Relaxed structures: Cs2PbSnBr6

In Cs2PbSnBr6, a fraction x of the Br atoms was replaced by I. Every composition used one cell of 10 atoms with 6 of these sites, and the atoms and the lattice relaxed.

Cs2PbSnBr6 (P4/mmm), unstable to distortion according to a learned potential, relaxed in PBEsol (GPAW):
{"group": "P4/mmm", "cell": {"a": 5.809, "c": 11.632}, "sites": [["Br", "2e", 0, 0.5, 0.5], ["Br", "2f", 0, 0.5, 0], ["Br", "2h", 0.5, 0.5, 0.2468], ["Cs", "2g", 0, 0, 0.2466], ["Pb", "1d", 0.5, 0.5, 0.5], ["Sn", "1c", 0.5, 0.5, 0]]}

Cs2PbSnI6 (P4/mmm), unstable to distortion according to a learned potential, relaxed in PBEsol (GPAW):
{"group": "P4/mmm", "cell": {"a": 6.178, "c": 12.39}, "sites": [["Cs", "2g", 0, 0, 0.2472], ["I", "2e", 0, 0.5, 0.5], ["I", "2f", 0, 0.5, 0], ["I", "2h", 0.5, 0.5, 0.2471], ["Pb", "1d", 0.5, 0.5, 0.5], ["Sn", "1c", 0.5, 0.5, 0]]}
